Relaxed structures: AgTlGeF6

The amount of O in AgTlGeF6 was varied, by putting it in place of one F atom in cells of 27 and 9 atoms. In each cell the atoms and the lattice relaxed.

AgTlGeF6 (P312), relaxed in HSE06:
{"group": "P312", "cell": {"a": 5.942, "c": 5.582}, "sites": [["Ag", "1f", "2/3", "1/3", 0.5], ["F", "6l", 0.2512, 0.0037, 0.6853], ["Ge", "1b", 0, 0, 0.5], ["Tl", "1c", "1/3", "2/3", 0]]}

AgTlGeF6 (P312), relaxed in PBEsol:
{"group": "P312", "cell": {"a": 5.855, "c": 5.436}, "sites": [["Ag", "1f", "2/3", "1/3", 0.5], ["F", "6l", 0.2569, 0.0042, 0.6922], ["Ge", "1b", 0, 0, 0.5], ["Tl", "1c", "1/3", "2/3", 0]]}

O substituting for F in AgTlGeF6 (P312), 5.56% O, spin-polarized, relaxed in HSE06:
27
Lattice="-2.8763 -5.052 5.657 5.858 -0.0138 5.7008 -2.9213 5.1023 5.6814" pbc="T T T"
F -1.429 1.638 3.746
F -0.701 -2.032 3.781
O 2.273 0.067 3.868
Tl 0.258 0.03 5.516
Tl -2.883 -4.985 5.68
F 3.417 0.465 7.367
F -2.06 3.036 7.425
F -1.472 -3.454 7.526
F -2.064 0.482 7.498
F 1.308 1.915 7.612
F 0.634 -2.117 7.68
Ag -2.836 -1.626 8.428
Ag 2.915 -1.721 8.473
Ge 2.891 1.731 8.53
Ge -2.832 1.781 8.474
Ge -0.014 -3.515 8.631
Ag 0.084 3.557 8.569
F 2.155 0.439 9.543
F -3.529 0.511 9.549
F -1.357 1.884 9.542
F 1.523 -3.389 9.616
F 2.253 2.995 9.654
F -0.869 -2.39 9.773
Tl 0.014 -0.012 11.288
F 0.746 -2.04 13.149
F -2.079 0.434 13.129
F 1.562 1.737 13.12

O substituting for F in AgTlGeF6 (P312), 5.56% O, spin-polarized, relaxed in PBEsol:
27
Lattice="-2.8074 -4.9567 5.482 5.7339 -0.0274 5.521 -2.9095 5.0784 5.5403" pbc="T T T"
F -1.35 1.571 3.645
F -0.705 -1.97 3.674
O 2.215 0.042 3.799
Tl 0.276 0.034 5.359
F 3.301 0.456 7.048
F -2.035 3.06 7.161
F -1.506 -3.364 7.284
F -2.017 0.497 7.26
F 0.581 -1.994 7.449
F 1.205 1.924 7.371
Ag 2.865 -1.705 8.123
Ag -2.79 -1.543 8.2
Ge -2.806 1.807 8.23
Ge 2.818 1.695 8.28
Ag 0.088 3.554 8.332
Ge -0.039 -3.423 8.407
F 2.082 0.366 9.265
F -3.496 0.529 9.326
F -1.324 1.927 9.319
F 1.512 -3.248 9.392
F 2.196 2.931 9.457
F -0.926 -2.308 9.568
Tl -0.032 0.004 10.928
Tl 2.897 -4.905 11.025
F 0.733 -1.943 12.741
F -2.047 0.522 12.737
F 1.452 1.725 12.687

O substituting for F in AgTlGeF6 (P312), 5.56% O, spin-polarized, relaxed in r2SCAN:
27
Lattice="-2.7425 -4.9074 5.4458 5.578 -0.0811 5.4237 -2.9662 5.1323 5.5346" pbc="T T T"
F -0.82 -2.06 3.642
F -1.327 1.637 3.6
O 2.364 -0.014 3.907
Tl 0.184 0.022 5.281
F 3.202 0.526 6.885
F -1.981 0.659 7.197
F -2.125 3.207 7.212
F 1.066 1.872 7.304
F -1.509 -3.572 7.356
F 0.287 -1.866 7.512
Ag 2.714 -1.735 7.694
Ag -2.661 -1.499 7.922
Ge 2.679 1.662 8.179
Ge -2.867 1.875 8.191
Ag 0.041 3.599 8.259
Ge -0.056 -3.383 8.46
F 2.033 0.256 9.09
F -3.513 0.516 9.184
F -1.446 2.026 9.323
F 1.426 -2.94 9.431
F 2.008 2.783 9.431
F -1.105 -2.428 9.61
Tl -0.125 -0.027 10.716
Tl 2.774 -4.903 10.763
F 1.298 1.714 12.484
F 0.566 -1.835 12.686
F -1.97 0.788 12.806

O substituting for F in AgTlGeF6 (P312), 16.7% O, spin-polarized, relaxed in HSE06:
9
Lattice="0.0924 0.055 5.8266 5.6992 -0.0563 0.1027 -2.8969 4.9143 0.0014" pbc="T T T"
F 3.533 0.433 1.772
F 1.282 1.777 2.03
F 3.497 2.951 2.081
Ag 0.075 3.428 2.941
Ge 2.835 1.571 3.041
O 2.233 0.119 3.928
F 4.425 1.632 3.959
F 2.079 2.717 4.236
Tl 0.307 0.109 5.662

O substituting for F in AgTlGeF6 (P312), 16.7% O, spin-polarized, relaxed in PBEsol:
9
Lattice="0.1009 0.0884 5.6006 5.6435 -0.1091 0.1097 -2.9156 4.8952 0.0251" pbc="T T T"
F 3.498 0.413 1.646
F 1.206 1.762 1.931
F 3.433 2.939 1.98
Ag 0.086 3.404 2.834
Ge 2.79 1.545 2.951
O 2.203 0.076 3.819
F 4.407 1.607 3.862
F 2.033 2.693 4.168
Tl 0.32 0.144 5.435

O substituting for F in AgTlGeF6 (P312), 16.7% O, spin-polarized, relaxed in r2SCAN:
9
Lattice="0.0407 0.0861 5.5737 5.5732 -0.1225 0.0501 -2.8903 4.9679 0.0526" pbc="T T T"
F 3.43 0.464 1.597
F 1.16 1.763 1.9
F 3.337 2.979 1.974
Ag 0.06 3.468 2.787
Ge 2.723 1.555 2.908
O 2.159 0.075 3.764
F 4.325 1.628 3.802
F 1.951 2.664 4.134
Tl 0.254 0.126 5.41
